Relaxed structures from a DFT study of Cl on N's site in Si2CN4 (Aea2)

They can include metastable forms and reference structures, such as a clean host or a free molecule. Learned potentials proposed many of the starting structures, and made any amorphous part.

A periodic cell (C12ClN47Si24, charge +2), relaxed in r2SCAN:
84
Lattice="10.9346 0 0 5.4673 -6.963 -7.2743 5.4673 6.963 -7.2743" pbc="T T T"
C 16.404 0.007 -14.318
C 10.638 -0.323 -14.114
N 19.311 -1.205 -11.98
C 13.661 0.018 -11.954
N 13.493 1.209 -12.032
C 19.089 -0.024 -11.873
N 13.799 -1.175 -11.841
N 18.916 1.166 -11.758
Si 7.703 -4.164 -9.707
Si 13.177 -4.171 -9.717
Si 10.462 -2.835 -9.726
Si 15.833 -2.75 -9.748
Si 11.46 2.803 -9.722
Si 16.973 2.801 -9.746
Si 8.739 4.147 -9.703
Si 14.204 4.128 -9.703
C 10.945 -0.02 -9.48
C 16.393 0.011 -9.451
N 11.093 1.176 -9.502
N 16.61 1.185 -9.505
N 10.789 -1.214 -9.404
N 16.179 -1.17 -9.313
N 11.667 -3.813 -8.966
N 17.124 -3.647 -8.969
N 8.956 -3.237 -8.972
N 14.37 -3.178 -8.956
N 7.522 3.179 -8.958
N 12.973 3.169 -8.972
N 15.714 3.685 -8.97
N 10.254 3.779 -8.965
Si 11.512 -4.171 -7.288
Si 6.162 -3.417 -7.337
Si 8.871 -2.782 -7.323
Si 14.149 -2.782 -7.301
Si 7.737 2.79 -7.296
Si 13.101 2.796 -7.299
Si 15.866 3.817 -7.302
Si 10.409 4.162 -7.292
N 8.331 -1.203 -7.15
C 8.295 0.005 -7.123
C 13.583 -0.016 -7.053
N 13.487 1.18 -7.054
N 5.406 5.536 -7.089
N 11.067 -5.758 -6.984
N 13.671 -1.218 -6.986
N 8.232 1.201 -7.044
N 10.802 5.775 -7.035
Cl 15.751 -5.791 -6.542
N 13.053 -3.867 -6.536
N 7.574 -3.675 -6.534
N 10.335 -3.137 -6.539
N 15.721 -3.024 -6.51
N 6.193 3.012 -6.528
N 11.617 3.184 -6.535
N 14.369 3.706 -6.532
N 8.882 3.83 -6.545
Si 7.692 -4.114 -4.856
Si 10.427 -2.778 -4.855
Si 11.469 2.833 -4.859
Si 14.221 4.114 -4.857
Si 8.742 4.174 -4.87
Si 13.137 -4.167 -4.841
Si 4.937 -2.768 -4.779
Si 6.041 2.784 -4.822
N 10.772 -1.158 -4.571
C 10.909 0.04 -4.594
N 5.352 -1.185 -4.482
C 5.489 0.011 -4.497
N 11.034 1.238 -4.548
N 5.628 1.203 -4.441
N 6.161 -3.79 -4.132
N 11.636 -3.754 -4.122
N 3.425 -3.194 -4.108
N 8.906 -3.162 -4.109
N 7.558 3.168 -4.116
N 13.003 3.153 -4.104
N 4.828 3.811 -4.139
N 10.273 3.853 -4.13
N 2.894 -1.189 -2.195
C 2.662 -0.01 -2.171
C 8.272 -0.016 -2.177
N 8.131 1.181 -2.171
N 8.445 -1.208 -2.092
N 2.392 1.166 -2.072

A periodic cell (C12ClN47Si24, charge +2), relaxed in r2SCAN:
84
Lattice="10.9346 0 0 5.4673 -6.963 -7.2743 5.4673 6.963 -7.2743" pbc="T T T"
C 16.408 0.026 -14.297
N 13.519 1.197 -11.97
N 13.747 -1.201 -11.871
N 19.294 -1.198 -11.937
C 13.645 -0.002 -11.941
C 19.184 0.003 -11.887
N 19.097 1.206 -11.811
Si 13.148 -4.203 -9.718
Si 7.687 -4.131 -9.681
Si 10.46 -2.814 -9.712
Si 15.803 -2.718 -9.744
Si 11.47 2.816 -9.697
Si 17.023 2.782 -9.726
Si 14.235 4.101 -9.687
Si 8.761 4.205 -9.68
C 16.353 0.029 -9.456
N 16.82 1.134 -9.458
N 10.707 -1.181 -9.386
N 15.875 -1.08 -9.378
C 10.917 0.006 -9.44
N 11.11 1.195 -9.428
N 12.99 3.17 -8.951
N 10.278 3.82 -8.95
N 11.678 -3.763 -8.944
N 17.16 -3.473 -8.95
N 8.979 -3.272 -8.947
N 14.401 -3.308 -8.929
N 7.552 3.226 -8.937
N 15.738 3.637 -8.948
Cl 15.506 -5.814 -7.39
Si 11.516 -4.144 -7.27
Si 6.184 -3.317 -7.305
Si 8.871 -2.792 -7.305
Si 14.149 -2.781 -7.306
Si 7.76 2.79 -7.288
Si 13.123 2.796 -7.277
Si 15.89 3.818 -7.278
Si 10.434 4.176 -7.271
N 8.232 -1.232 -7.181
C 8.255 -0.016 -7.152
C 16.019 6.651 -7.221
N 13.595 -1.221 -7.139
C 13.564 -0.015 -7.101
N 8.237 1.181 -7.075
N 11.059 -5.736 -6.993
N 13.517 1.182 -7.007
N 5.41 5.551 -7.046
N 10.815 5.792 -6.988
N 13.058 -3.846 -6.519
N 7.58 -3.696 -6.513
N 10.34 -3.111 -6.516
N 15.723 -2.958 -6.498
N 6.217 3.007 -6.514
N 11.639 3.19 -6.518
N 14.387 3.713 -6.513
N 8.912 3.809 -6.531
Si 8.741 4.16 -4.864
Si 13.186 -4.15 -4.829
Si 7.692 -4.135 -4.835
Si 4.956 -2.752 -4.758
Si 10.447 -2.79 -4.825
Si 6.038 2.785 -4.812
Si 11.48 2.832 -4.844
Si 14.227 4.13 -4.841
C 10.929 0.028 -4.566
N 10.803 -1.172 -4.511
C 5.493 0.018 -4.479
N 11.04 1.23 -4.548
N 5.44 -1.186 -4.441
N 5.552 1.219 -4.448
N 6.161 -3.805 -4.115
N 11.66 -3.791 -4.111
N 8.921 -3.179 -4.093
N 3.431 -3.121 -4.091
N 7.562 3.147 -4.109
N 13.012 3.156 -4.086
N 4.84 3.831 -4.127
N 10.275 3.851 -4.118
N 7.898 1.095 -2.257
C 8.197 -0.069 -2.218
N 8.546 -1.218 -2.066
N 2.954 -1.119 -2.141
C 2.611 0.034 -2.124
N 2.219 1.181 -2.034

A periodic cell (C12ClN47Si24), relaxed in r2SCAN:
84
Lattice="10.9346 0 0 5.4673 -6.963 -7.2743 5.4673 6.963 -7.2743" pbc="T T T"
C 16.412 0.028 -14.278
N 19.338 -1.142 -11.85
N 13.886 -1.163 -11.809
C 13.668 0.023 -11.833
C 19.112 0.041 -11.842
N 13.458 1.21 -11.789
N 18.889 1.221 -11.776
Si 13.143 -4.15 -9.657
Si 7.691 -4.147 -9.664
Si 15.885 -2.875 -9.662
Si 10.407 -2.79 -9.653
Si 16.947 2.749 -9.707
Si 11.437 2.855 -9.681
Si 14.197 4.123 -9.683
Si 8.713 4.163 -9.671
C 16.514 -0.087 -9.468
N 16.717 1.097 -9.488
N 11.091 1.219 -9.451
N 16.336 -1.277 -9.389
N 10.772 -1.168 -9.369
C 10.93 0.026 -9.441
N 17.081 -3.871 -8.886
N 11.625 -3.775 -8.914
N 14.366 -3.181 -8.907
N 8.879 -3.14 -8.913
N 7.488 3.201 -8.918
N 12.935 3.235 -8.92
N 15.643 3.555 -8.938
N 10.215 3.788 -8.908
N 16.501 5.553 -7.42
Si 14.176 -2.714 -7.259
Si 15.88 3.964 -7.297
Si 11.485 -4.12 -7.236
Si 5.949 -3.982 -7.18
Si 8.737 -2.804 -7.237
Si 7.685 2.812 -7.248
Si 13.119 2.882 -7.249
Si 10.382 4.175 -7.242
N 13.618 -1.13 -7.112
C 13.589 0.073 -7.066
C 8.233 0.003 -7.005
N 8.141 1.204 -7.032
N 13.547 1.275 -6.969
N 10.744 5.803 -7.004
N 11.149 -5.748 -6.941
N 8.329 -1.197 -6.918
N 7.509 -3.781 -6.497
N 13.008 -3.742 -6.497
N 10.253 -3.162 -6.495
N 15.741 -2.848 -6.519
N 6.156 3.081 -6.475
N 11.614 3.226 -6.489
N 8.871 3.81 -6.486
N 14.367 3.837 -6.502
Cl 5.086 -5.671 -6.395
Si 7.642 -4.128 -4.812
Si 13.134 -4.114 -4.827
Si 10.393 -2.8 -4.818
Si 4.918 -2.714 -4.793
Si 6.003 2.838 -4.781
Si 11.488 2.835 -4.821
Si 8.739 4.162 -4.805
Si 14.213 4.193 -4.815
C 10.971 0.009 -4.589
N 11.198 1.192 -4.583
N 10.75 -1.175 -4.547
C 5.441 0.055 -4.435
N 5.626 1.241 -4.444
N 5.253 -1.13 -4.344
N 11.615 -3.767 -4.081
N 6.14 -3.71 -4.072
N 3.411 -3.156 -4.076
N 8.873 -3.165 -4.087
N 7.519 3.205 -4.054
N 12.981 3.243 -4.056
N 4.793 3.838 -4.065
N 10.243 3.753 -4.062
N 2.784 1.235 -2.272
N 2.945 -1.166 -2.161
C 2.84 0.032 -2.233
C 8.27 -0.007 -2.157
N 8.039 1.178 -2.15
N 8.507 -1.19 -2.112
C 0.613 -0.525 -0.734

A periodic cell (C12ClN47Si24), relaxed in r2SCAN:
84
Lattice="10.9346 0 0 5.4673 -6.963 -7.2743 5.4673 6.963 -7.2743" pbc="T T T"
C 16.415 0.023 -14.28
N 19.261 -1.176 -11.856
C 19.113 0.021 -11.864
N 13.868 -1.157 -11.797
C 13.663 0.032 -11.841
N 13.462 1.221 -11.82
N 18.966 1.213 -11.812
Si 13.126 -4.186 -9.675
Si 7.694 -4.139 -9.658
Si 15.865 -2.883 -9.663
Si 10.412 -2.787 -9.665
Si 16.955 2.72 -9.716
Si 11.42 2.854 -9.698
Si 14.186 4.08 -9.695
Si 8.707 4.173 -9.679
C 16.503 -0.103 -9.455
C 10.931 0.022 -9.47
N 16.804 1.06 -9.503
N 11.035 1.222 -9.506
N 10.829 -1.177 -9.376
N 16.228 -1.271 -9.346
N 15.624 3.486 -8.951
N 17.085 -3.853 -8.894
N 11.612 -3.796 -8.927
N 14.354 -3.237 -8.918
N 8.879 -3.108 -8.925
N 7.483 3.215 -8.925
N 12.925 3.189 -8.932
N 10.211 3.796 -8.918
N 16.408 5.569 -7.569
Si 14.168 -2.749 -7.277
Si 7.682 2.846 -7.252
Si 13.109 2.849 -7.257
Si 15.858 3.963 -7.327
Si 10.39 4.173 -7.25
Si 11.476 -4.129 -7.244
Si 5.967 -3.979 -7.189
Si 8.751 -2.771 -7.244
N 13.617 -1.16 -7.14
C 13.582 0.042 -7.078
C 8.241 0.04 -7.005
N 8.113 1.237 -7.007
N 13.534 1.243 -6.966
N 10.789 5.792 -7.014
N 11.111 -5.747 -6.934
N 8.373 -1.157 -6.937
N 13.002 -3.766 -6.507
N 7.517 -3.733 -6.506
N 10.263 -3.148 -6.505
N 15.723 -2.893 -6.526
N 6.157 3.14 -6.485
N 11.607 3.202 -6.495
N 8.873 3.838 -6.493
N 14.355 3.817 -6.516
Cl 5.256 -5.727 -6.397
Si 7.644 -4.113 -4.832
Si 13.141 -4.132 -4.838
Si 10.407 -2.814 -4.821
Si 4.908 -2.714 -4.808
Si 11.473 2.817 -4.823
Si 5.999 2.857 -4.8
Si 8.737 4.174 -4.808
Si 14.194 4.171 -4.827
C 10.967 -0.01 -4.575
N 11.128 1.184 -4.588
N 10.809 -1.204 -4.516
C 5.416 0.071 -4.486
N 5.603 1.257 -4.494
N 5.22 -1.114 -4.404
N 11.616 -3.809 -4.095
N 6.143 -3.689 -4.083
N 3.404 -3.152 -4.083
N 8.88 -3.171 -4.1
N 7.517 3.204 -4.066
N 12.982 3.196 -4.065
N 4.784 3.848 -4.079
N 10.245 3.764 -4.068
N 2.932 -1.157 -2.158
C 8.226 -0.052 -2.182
C 2.83 0.042 -2.188
N 7.992 1.132 -2.19
N 2.771 1.247 -2.165
N 8.457 -1.236 -2.124
C 11.258 -0.549 -1.057

A periodic cell (C12ClN47Si24, charge +2), relaxed in HSE06:
84
Lattice="10.9346 0 0 5.4673 -6.963 -7.2743 5.4673 6.963 -7.2743" pbc="T T T"
C 16.391 0.029 -14.365
C 10.767 -0.402 -13.638
Cl 10.855 0.873 -12.719
N 19.319 -1.2 -12.003
N 13.798 -1.108 -11.941
C 19.035 -0.036 -11.923
C 13.776 0.092 -11.939
N 13.711 1.294 -11.911
N 18.817 1.14 -11.83
Si 15.85 -2.743 -9.753
Si 16.959 2.814 -9.757
Si 7.701 -4.17 -9.725
Si 13.172 -4.127 -9.735
Si 10.442 -2.82 -9.739
Si 11.481 2.821 -9.721
Si 8.735 4.133 -9.728
Si 14.212 4.198 -9.702
N 10.752 -1.182 -9.463
C 10.945 0 -9.496
C 16.413 0.017 -9.461
N 11.13 1.185 -9.515
N 16.569 1.196 -9.517
N 16.259 -1.17 -9.341
N 11.663 -3.77 -8.98
N 17.111 -3.701 -8.976
N 8.939 -3.224 -8.982
N 14.376 -3.152 -8.971
N 7.52 3.172 -8.975
N 12.987 3.209 -8.984
N 15.721 3.732 -8.986
N 10.254 3.782 -8.986
Si 11.494 -4.146 -7.307
Si 6.147 -3.533 -7.337
Si 8.851 -2.768 -7.333
Si 14.167 -2.796 -7.305
Si 7.725 2.811 -7.308
Si 13.094 2.799 -7.315
Si 15.846 3.885 -7.322
Si 10.411 4.182 -7.316
N 8.332 -1.184 -7.135
C 8.256 0.016 -7.11
C 13.609 -0.015 -7.065
N 13.42 1.164 -7.094
N 10.797 5.802 -7.081
N 11.042 -5.741 -7.046
N 13.794 -1.199 -6.983
N 8.158 1.205 -7.04
N 16.212 5.636 -7.039
N 13.028 -3.839 -6.556
N 8.888 3.839 -6.565
N 7.582 -3.7 -6.536
N 10.317 -3.122 -6.547
N 15.717 -3.115 -6.518
N 6.191 3.106 -6.544
N 11.616 3.213 -6.548
N 14.363 3.691 -6.541
Si 13.121 -4.17 -4.87
Si 10.447 -2.727 -4.871
Si 11.453 2.865 -4.873
Si 14.204 4.113 -4.873
Si 8.737 4.217 -4.894
Si 7.752 -4.067 -4.839
Si 4.941 -2.783 -4.808
Si 6.037 2.806 -4.847
N 10.854 -1.116 -4.636
C 5.5 0.007 -4.569
C 10.932 0.079 -4.624
N 11.007 1.274 -4.557
N 5.329 -1.182 -4.548
N 5.675 1.189 -4.543
N 6.183 -3.797 -4.144
N 11.634 -3.729 -4.132
N 3.442 -3.242 -4.123
N 8.912 -3.043 -4.119
N 7.541 3.233 -4.13
N 12.983 3.175 -4.114
N 4.804 3.795 -4.145
N 10.261 3.889 -4.144
N 2.886 -1.198 -2.238
C 2.683 -0.02 -2.217
C 8.271 0.031 -2.167
N 8.101 1.214 -2.222
N 2.459 1.16 -2.139
N 8.457 -1.151 -2.045

A periodic cell (C12ClN47Si24, charge +1, net moment 1 μB), relaxed in HSE06:
84
Lattice="10.9346 0 0 5.4673 -6.963 -7.2743 5.4673 6.963 -7.2743" pbc="T T T"
C 16.39 0.013 -14.313
N 13.807 -1.19 -11.867
N 19.289 -1.153 -11.861
C 13.643 -0.003 -11.893
C 19.116 0.034 -11.885
N 13.464 1.184 -11.879
N 18.962 1.222 -11.873
Si 13.128 -4.152 -9.682
Si 7.665 -4.142 -9.698
Si 10.4 -2.798 -9.688
Si 15.836 -2.806 -9.716
Si 11.437 2.83 -9.69
Si 16.937 2.788 -9.724
Si 14.19 4.148 -9.696
Si 8.7 4.155 -9.68
C 16.417 -0.022 -9.496
N 16.629 1.153 -9.51
N 10.703 -1.166 -9.391
N 16.213 -1.2 -9.427
C 10.922 0.012 -9.438
N 11.141 1.19 -9.434
N 11.617 -3.769 -8.94
N 17.077 -3.746 -8.936
N 8.889 -3.198 -8.942
N 14.346 -3.174 -8.938
N 7.486 3.18 -8.936
N 12.94 3.237 -8.944
N 15.676 3.669 -8.949
N 10.21 3.78 -8.938
Si 11.473 -4.142 -7.266
Si 6.001 -3.846 -7.265
Si 8.749 -2.826 -7.273
Si 14.143 -2.73 -7.287
Si 7.68 2.771 -7.273
Si 13.108 2.871 -7.274
Si 15.867 3.933 -7.287
Si 10.37 4.163 -7.268
N 5.547 5.569 -7.181
C 6.075 6.607 -7.229
N 13.683 -1.129 -7.092
C 8.222 -0.032 -7.063
C 13.613 0.068 -7.078
N 8.136 1.162 -7.079
N 11.151 -5.773 -6.997
N 8.304 -1.227 -6.997
N 13.544 1.262 -7.016
N 10.695 5.8 -7.03
Cl 5.036 -5.746 -6.701
N 7.503 -3.787 -6.516
N 12.987 -3.748 -6.521
N 10.243 -3.186 -6.518
N 15.693 -2.978 -6.505
N 6.142 3.03 -6.5
N 11.607 3.218 -6.514
N 8.857 3.779 -6.52
N 14.354 3.821 -6.516
Si 7.65 -4.145 -4.826
Si 13.126 -4.112 -4.849
Si 4.918 -2.751 -4.785
Si 10.387 -2.803 -4.848
Si 5.984 2.801 -4.797
Si 11.457 2.83 -4.848
Si 8.708 4.141 -4.849
Si 14.192 4.182 -4.832
N 10.723 -1.168 -4.608
C 10.926 0.013 -4.63
N 11.129 1.194 -4.602
C 5.443 0.026 -4.47
N 5.333 -1.166 -4.438
N 5.552 1.217 -4.436
N 6.124 -3.782 -4.102
N 11.614 -3.757 -4.102
N 8.871 -3.173 -4.097
N 3.399 -3.145 -4.088
N 7.505 3.17 -4.084
N 12.97 3.207 -4.092
N 4.784 3.835 -4.102
N 10.223 3.78 -4.1
C 2.69 0.002 -2.186
C 8.252 0.007 -2.17
N 2.481 1.184 -2.166
N 2.878 -1.179 -2.143
N 8.498 -1.167 -2.136
N 8.028 1.185 -2.144

A periodic cell (C12ClN47Si24), relaxed in HSE06:
84
Lattice="10.9346 0 0 5.4673 -6.963 -7.2743 5.4673 6.963 -7.2743" pbc="T T T"
C 16.382 0.012 -14.331
N 19.336 -1.159 -11.867
C 13.676 -0.011 -11.852
C 19.109 0.019 -11.892
N 18.874 1.192 -11.865
N 13.889 -1.19 -11.782
N 13.476 1.171 -11.845
Si 7.653 -4.149 -9.707
Si 13.142 -4.131 -9.689
Si 10.394 -2.81 -9.702
Si 15.857 -2.811 -9.722
Si 11.439 2.829 -9.701
Si 16.926 2.801 -9.729
Si 8.695 4.138 -9.7
Si 14.191 4.157 -9.707
N 16.248 -1.193 -9.489
C 10.918 0.01 -9.457
C 16.407 -0.008 -9.519
N 16.569 1.176 -9.499
N 10.701 -1.169 -9.44
N 11.134 1.19 -9.419
N 8.89 -3.217 -8.953
N 12.941 3.244 -8.954
N 15.68 3.7 -8.953
N 11.628 -3.752 -8.948
N 17.088 -3.733 -8.947
N 14.355 -3.154 -8.941
N 7.484 3.165 -8.939
N 10.206 3.775 -8.946
Si 11.472 -4.136 -7.28
Si 5.915 -3.963 -7.267
Si 8.705 -2.87 -7.28
Si 14.161 -2.716 -7.281
Si 7.684 2.733 -7.277
Si 13.123 2.886 -7.284
Si 15.908 3.938 -7.279
Si 10.358 4.161 -7.277
N 13.636 -1.119 -7.111
C 8.239 -0.061 -7.077
C 13.599 0.079 -7.086
N 8.209 1.138 -7.1
N 5.783 5.447 -7.064
N 11.157 -5.777 -7.032
N 8.279 -1.257 -7.006
N 13.552 1.275 -7.015
N 10.682 5.8 -7.033
C 6.726 6.138 -6.995
Cl 15.881 -5.724 -6.938
N 7.464 -3.826 -6.53
N 12.981 -3.736 -6.529
N 10.217 -3.215 -6.528
N 15.717 -2.882 -6.528
N 6.128 2.907 -6.519
N 11.615 3.236 -6.528
N 8.85 3.766 -6.518
N 14.37 3.836 -6.533
Si 13.116 -4.129 -4.864
Si 10.365 -2.812 -4.862
Si 11.473 2.825 -4.863
Si 7.633 -4.17 -4.846
Si 4.913 -2.763 -4.813
Si 5.996 2.763 -4.805
Si 8.722 4.143 -4.844
Si 14.211 4.173 -4.846
C 10.925 0.005 -4.662
N 10.694 -1.171 -4.641
N 11.157 1.181 -4.644
N 5.288 -1.184 -4.361
C 5.451 0.001 -4.402
N 5.613 1.185 -4.362
N 6.118 -3.789 -4.111
N 11.608 -3.742 -4.111
N 3.406 -3.197 -4.098
N 8.856 -3.185 -4.108
N 7.507 3.183 -4.093
N 12.979 3.21 -4.107
N 10.232 3.746 -4.106
N 4.791 3.796 -4.112
N 2.848 -1.196 -2.233
N 8.46 -1.159 -2.161
C 2.68 -0.009 -2.234
C 8.246 0.021 -2.189
N 2.509 1.176 -2.207
N 8.037 1.201 -2.171

A periodic cell (C12ClN47Si24, charge +2), relaxed in DD-RSH-CAM:
84
Lattice="10.9346 0 0 5.4673 -6.963 -7.2743 5.4673 6.963 -7.2743" pbc="T T T"
C 16.406 0.021 -14.379
C 10.752 -0.414 -13.683
Cl 10.847 0.878 -12.809
N 19.334 -1.189 -12.009
C 13.764 0.083 -11.967
N 13.644 1.274 -11.971
N 13.845 -1.106 -11.946
C 19.052 -0.029 -11.944
N 18.835 1.141 -11.875
Si 7.704 -4.154 -9.707
Si 13.17 -4.138 -9.719
Si 10.447 -2.813 -9.729
Si 15.844 -2.748 -9.745
Si 11.469 2.828 -9.711
Si 16.963 2.816 -9.734
Si 8.73 4.152 -9.71
Si 14.206 4.179 -9.69
N 10.748 -1.167 -9.509
C 10.948 0.007 -9.529
C 16.414 0.022 -9.492
N 11.143 1.184 -9.54
N 16.64 1.183 -9.518
N 16.192 -1.149 -9.406
N 11.672 -3.749 -8.957
N 17.13 -3.649 -8.953
N 8.953 -3.226 -8.961
N 14.387 -3.185 -8.951
N 12.963 3.229 -8.961
N 15.701 3.697 -8.959
N 10.236 3.769 -8.962
N 7.504 3.218 -8.946
Si 11.503 -4.151 -7.292
Si 6.146 -3.491 -7.322
Si 8.865 -2.762 -7.316
Si 14.165 -2.789 -7.298
Si 7.72 2.818 -7.293
Si 13.084 2.799 -7.301
Si 15.836 3.851 -7.3
Si 10.405 4.181 -7.297
N 11.118 -5.765 -7.072
N 8.432 -1.155 -7.146
C 8.292 0.03 -7.133
C 13.59 -0.012 -7.103
N 8.137 1.205 -7.084
N 13.375 1.154 -7.12
N 10.756 5.809 -7.092
N 13.801 -1.184 -7.043
N 16.179 5.597 -7.024
N 13.02 -3.804 -6.533
N 7.569 -3.64 -6.515
N 10.309 -3.165 -6.523
N 15.713 -3.091 -6.501
N 6.19 3.1 -6.52
N 11.618 3.227 -6.525
N 14.362 3.661 -6.512
N 8.891 3.82 -6.54
Si 13.131 -4.162 -4.858
Si 10.448 -2.754 -4.856
Si 11.454 2.85 -4.859
Si 14.199 4.115 -4.855
Si 8.736 4.207 -4.877
Si 7.741 -4.068 -4.836
Si 4.934 -2.77 -4.791
Si 6.036 2.8 -4.827
N 10.802 -1.128 -4.65
C 5.5 0.009 -4.562
C 10.942 0.054 -4.646
N 11.079 1.236 -4.596
N 5.3 -1.167 -4.539
N 5.705 1.178 -4.542
N 6.184 -3.77 -4.128
N 11.648 -3.73 -4.106
N 3.443 -3.234 -4.1
N 8.928 -3.098 -4.094
N 7.529 3.246 -4.105
N 12.966 3.205 -4.087
N 4.791 3.769 -4.125
N 10.243 3.834 -4.119
N 2.914 -1.168 -2.247
C 2.686 -0.001 -2.224
C 8.271 0.021 -2.196
N 2.438 1.168 -2.15
N 8.067 1.193 -2.234
N 8.492 -1.15 -2.101

A periodic cell (C12ClN47Si24, charge +1, net moment 1 μB), relaxed in DD-RSH-CAM:
84
Lattice="10.9346 0 0 5.4673 -6.963 -7.2743 5.4673 6.963 -7.2743" pbc="T T T"
C 16.392 0.013 -14.334
N 13.838 -1.165 -11.888
N 19.329 -1.159 -11.921
C 13.647 0.01 -11.924
C 19.123 0.016 -11.916
N 13.44 1.186 -11.934
N 18.933 1.192 -11.886
Si 13.136 -4.152 -9.674
Si 7.669 -4.134 -9.682
Si 10.41 -2.803 -9.682
Si 15.834 -2.795 -9.704
Si 11.435 2.831 -9.684
Si 16.938 2.79 -9.71
Si 14.186 4.142 -9.681
Si 8.701 4.159 -9.669
C 10.923 0.012 -9.478
C 16.407 -0.01 -9.501
N 16.657 1.149 -9.51
N 11.14 1.184 -9.472
N 10.705 -1.16 -9.444
N 16.159 -1.173 -9.447
N 11.637 -3.751 -8.921
N 17.098 -3.69 -8.919
N 8.909 -3.213 -8.924
N 14.362 -3.203 -8.913
N 7.474 3.21 -8.916
N 12.929 3.244 -8.926
N 15.663 3.642 -8.93
N 10.203 3.767 -8.922
Si 11.475 -4.144 -7.256
Si 6.021 -3.795 -7.254
Si 8.774 -2.806 -7.266
Si 14.146 -2.747 -7.271
Si 7.684 2.787 -7.262
Si 13.089 2.848 -7.265
Si 15.853 3.896 -7.272
Si 10.371 4.167 -7.258
N 5.475 5.549 -7.167
C 6.013 6.568 -7.228
N 13.711 -1.142 -7.097
C 8.247 -0.009 -7.08
C 13.586 0.042 -7.092
N 8.109 1.172 -7.085
N 11.157 -5.782 -7.028
N 8.384 -1.192 -7.034
N 13.456 1.223 -7.046
N 10.69 5.808 -7.049
Cl 5.091 -5.732 -6.712
N 12.984 -3.753 -6.5
N 7.509 -3.715 -6.491
N 10.246 -3.205 -6.492
N 15.687 -2.995 -6.487
N 6.157 3.052 -6.484
N 11.608 3.239 -6.494
N 14.353 3.749 -6.497
N 8.866 3.778 -6.499
Si 7.652 -4.13 -4.816
Si 13.128 -4.129 -4.832
Si 4.91 -2.753 -4.776
Si 10.395 -2.8 -4.829
Si 5.993 2.802 -4.789
Si 11.455 2.83 -4.834
Si 8.713 4.153 -4.832
Si 14.194 4.16 -4.827
N 10.714 -1.158 -4.621
C 10.925 0.015 -4.639
N 11.136 1.189 -4.616
N 5.281 -1.153 -4.463
C 5.448 0.024 -4.491
N 5.615 1.2 -4.462
N 6.136 -3.751 -4.085
N 11.626 -3.745 -4.081
N 3.409 -3.182 -4.064
N 8.886 -3.192 -4.076
N 7.497 3.207 -4.064
N 12.96 3.222 -4.069
N 4.772 3.793 -4.081
N 10.218 3.767 -4.08
N 2.893 -1.161 -2.174
C 2.684 0.011 -2.194
C 8.243 0 -2.19
N 2.454 1.182 -2.161
N 8.009 1.169 -2.182
N 8.493 -1.167 -2.149

A periodic cell (C12ClN47Si24), relaxed in DD-RSH-CAM:
84
Lattice="10.9346 0 0 5.4673 -6.963 -7.2743 5.4673 6.963 -7.2743" pbc="T T T"
C 16.385 0.011 -14.351
N 19.36 -1.16 -11.918
C 13.669 0.001 -11.894
C 19.12 0.008 -11.927
N 13.448 1.173 -11.897
N 18.874 1.173 -11.894
N 13.9 -1.168 -11.828
Si 7.658 -4.138 -9.688
Si 13.148 -4.14 -9.677
Si 10.407 -2.814 -9.694
Si 15.855 -2.801 -9.71
Si 11.431 2.831 -9.694
Si 16.928 2.8 -9.715
Si 8.692 4.149 -9.686
Si 14.187 4.147 -9.69
N 10.697 -1.162 -9.477
N 16.187 -1.17 -9.506
C 10.92 0.009 -9.492
C 16.402 -0.002 -9.531
N 11.143 1.181 -9.463
N 16.619 1.165 -9.514
N 11.643 -3.743 -8.928
N 17.11 -3.675 -8.927
N 8.912 -3.229 -8.934
N 14.37 -3.183 -8.921
N 7.471 3.197 -8.919
N 12.925 3.252 -8.935
N 15.662 3.659 -8.932
N 10.194 3.761 -8.926
Si 11.478 -4.142 -7.266
Si 5.939 -3.912 -7.254
Si 8.734 -2.851 -7.27
Si 14.161 -2.73 -7.27
Si 7.682 2.746 -7.266
Si 13.098 2.864 -7.274
Si 15.889 3.899 -7.263
Si 10.357 4.165 -7.263
N 11.167 -5.786 -7.056
N 13.651 -1.132 -7.131
C 8.271 -0.039 -7.103
C 13.565 0.054 -7.11
N 8.189 1.148 -7.122
N 13.467 1.239 -7.052
N 5.702 5.424 -7.063
N 10.676 5.808 -7.058
Cl 15.969 -5.693 -6.952
N 8.365 -1.224 -7.045
C 6.658 6.08 -7.012
N 7.472 -3.755 -6.508
N 12.981 -3.739 -6.508
N 10.227 -3.228 -6.504
N 15.706 -2.894 -6.505
N 6.138 2.919 -6.498
N 11.609 3.247 -6.504
N 8.855 3.762 -6.501
N 14.363 3.765 -6.51
Si 7.637 -4.152 -4.839
Si 13.123 -4.139 -4.846
Si 4.908 -2.756 -4.796
Si 10.378 -2.812 -4.844
Si 6.002 2.763 -4.792
Si 11.463 2.826 -4.844
Si 8.719 4.152 -4.833
Si 14.208 4.157 -4.838
N 10.689 -1.163 -4.651
C 10.926 0.006 -4.668
N 11.162 1.174 -4.652
N 5.252 -1.167 -4.379
C 5.454 0.003 -4.416
N 5.655 1.174 -4.381
N 6.131 -3.759 -4.093
N 11.622 -3.737 -4.09
N 3.412 -3.212 -4.076
N 8.873 -3.2 -4.086
N 7.5 3.207 -4.07
N 12.965 3.221 -4.084
N 10.22 3.743 -4.086
N 4.78 3.768 -4.093
N 2.877 -1.173 -2.242
N 8.479 -1.161 -2.173
C 2.675 0.001 -2.234
C 8.249 0.011 -2.201
N 2.472 1.175 -2.206
N 8.022 1.18 -2.194
